Relaxed structures: Ga4AlN2As3

A uniaxial stress strained Ga4AlN2As3 along [1-100]. Positive strain is tensile. Indices refer to the conventional cell of the ordered crystal (R3m). The atoms and the rest of the lattice relaxed, so that the only stress is the imposed one.

Ga4AlN2As3 (R3m), -1% uniaxial strain along [1-100], relaxed in r2SCAN (VASP):
{"group": "Cm", "cell": {"a": 6.295, "b": 3.688, "c": 15.336, "beta": 97.67}, "sites": [["Al", "2a", 0.3156, 0.5, 0.4381], ["As", "2a", 0.2593, 0.5, 0.2772], ["As", "2a", 0.3506, 0, 0.0524], ["As", "2a", 0.4442, 0.5, 0.8276], ["Ga", "2a", 0.0864, 0.5, 0.7598], ["Ga", "2a", 0.1999, 0, 0.5973], ["Ga", "2a", 0.4023, 0, 0.2115], ["Ga", "2a", 0.4932, 0.5, 0.986], ["N", "2a", 0.043, 0.5, 0.6316], ["N", "2a", 0.1555, 0, 0.4685]]}

Ga4AlN2As3 (R3m), -1% uniaxial strain along [1-100], relaxed in PBEsol (VASP):
{"group": "Cm", "cell": {"a": 6.277, "b": 3.678, "c": 15.359, "beta": 97.6}, "sites": [["Al", "2a", 0.3152, 0.5, 0.4393], ["As", "2a", 0.2596, 0.5, 0.278], ["As", "2a", 0.3513, 0, 0.0526], ["As", "2a", 0.4438, 0.5, 0.8274], ["Ga", "2a", 0.0855, 0.5, 0.7586], ["Ga", "2a", 0.2, 0, 0.5976], ["Ga", "2a", 0.4022, 0, 0.2113], ["Ga", "2a", 0.4937, 0.5, 0.9852], ["N", "2a", 0.043, 0.5, 0.6311], ["N", "2a", 0.1558, 0, 0.469]]}

Ga4AlN2As3 (R3m), +1% uniaxial strain along [1-100], relaxed in r2SCAN (VASP):
{"group": "Cm", "cell": {"a": 6.423, "b": 3.653, "c": 15.317, "beta": 98.18}, "sites": [["Al", "2a", 0.1917, 0, 0.562], ["As", "2a", 0.058, 0, 0.1726], ["As", "2a", 0.1504, 0.5, 0.9479], ["As", "2a", 0.2414, 0, 0.7231], ["Ga", "2a", 0.0038, 0, 0.0136], ["Ga", "2a", 0.0946, 0.5, 0.7882], ["Ga", "2a", 0.3019, 0.5, 0.4027], ["Ga", "2a", 0.4117, 0, 0.2398], ["N", "2a", 0.3424, 0.5, 0.5316], ["N", "2a", 0.4541, 0, 0.3684]]}

Ga4AlN2As3 (R3m), +1% uniaxial strain along [1-100], relaxed in PBEsol (VASP):
{"group": "Cm", "cell": {"a": 6.404, "b": 3.644, "c": 15.34, "beta": 98.18}, "sites": [["Al", "2a", 0.19, 0, 0.5607], ["As", "2a", 0.0586, 0, 0.1728], ["As", "2a", 0.1497, 0.5, 0.9477], ["As", "2a", 0.241, 0, 0.7224], ["Ga", "2a", 0.0035, 0, 0.0144], ["Ga", "2a", 0.0945, 0.5, 0.7884], ["Ga", "2a", 0.3019, 0.5, 0.4024], ["Ga", "2a", 0.4129, 0, 0.2411], ["N", "2a", 0.3428, 0.5, 0.5311], ["N", "2a", 0.455, 0, 0.3689]]}

Ga4AlN2As3 (R3m), +2% uniaxial strain along [1-100], relaxed in r2SCAN (VASP):
{"group": "Cm", "cell": {"a": 6.486, "b": 3.635, "c": 15.303, "beta": 98.26}, "sites": [["Al", "2a", 0.2004, 0, 0.5622], ["As", "2a", 0.0581, 0, 0.1727], ["As", "2a", 0.1502, 0.5, 0.9481], ["As", "2a", 0.2432, 0, 0.7234], ["Ga", "2a", 0.0012, 0, 0.0134], ["Ga", "2a", 0.0942, 0.5, 0.7882], ["Ga", "2a", 0.3035, 0.5, 0.4027], ["Ga", "2a", 0.4096, 0, 0.2396], ["N", "2a", 0.3397, 0.5, 0.5315], ["N", "2a", 0.45, 0, 0.3683]]}

Ga4AlN2As3 (R3m), +2% uniaxial strain along [1-100], relaxed in PBEsol (VASP):
{"group": "Cm", "cell": {"a": 6.468, "b": 3.628, "c": 15.329, "beta": 98.37}, "sites": [["Al", "2a", 0.1953, 0, 0.5608], ["As", "2a", 0.0592, 0, 0.1728], ["As", "2a", 0.1499, 0.5, 0.9479], ["As", "2a", 0.2418, 0, 0.7227], ["Ga", "2a", 0.0017, 0, 0.0142], ["Ga", "2a", 0.0934, 0.5, 0.7884], ["Ga", "2a", 0.3034, 0.5, 0.4024], ["Ga", "2a", 0.4115, 0, 0.2409], ["N", "2a", 0.3414, 0.5, 0.5311], ["N", "2a", 0.4525, 0, 0.3689]]}

Ga4AlN2As3 (R3m), +2% uniaxial strain along [1-100], other dimensions held, relaxed in r2SCAN (VASP):
{"group": "Cm", "cell": {"a": 6.486, "b": 3.671, "c": 15.334, "beta": 98.11}, "sites": [["Al", "2a", 0.1967, 0, 0.5622], ["As", "2a", 0.0578, 0, 0.1728], ["As", "2a", 0.1505, 0.5, 0.9483], ["As", "2a", 0.2428, 0, 0.7237], ["Ga", "2a", 0.0027, 0, 0.0133], ["Ga", "2a", 0.0948, 0.5, 0.788], ["Ga", "2a", 0.3026, 0.5, 0.4027], ["Ga", "2a", 0.4103, 0, 0.2394], ["N", "2a", 0.3407, 0.5, 0.5315], ["N", "2a", 0.4512, 0, 0.3681]]}

Ga4AlN2As3 (R3m), +2% uniaxial strain along [1-100], other dimensions held, relaxed in PBEsol (VASP):
{"group": "Cm", "cell": {"a": 6.468, "b": 3.661, "c": 15.356, "beta": 98.07}, "sites": [["Al", "2a", 0.1935, 0, 0.5609], ["As", "2a", 0.0589, 0, 0.1729], ["As", "2a", 0.1497, 0.5, 0.948], ["As", "2a", 0.2419, 0, 0.723], ["Ga", "2a", 0.0022, 0, 0.0141], ["Ga", "2a", 0.0941, 0.5, 0.7882], ["Ga", "2a", 0.303, 0.5, 0.4024], ["Ga", "2a", 0.412, 0, 0.2408], ["N", "2a", 0.3417, 0.5, 0.531], ["N", "2a", 0.453, 0, 0.3686]]}
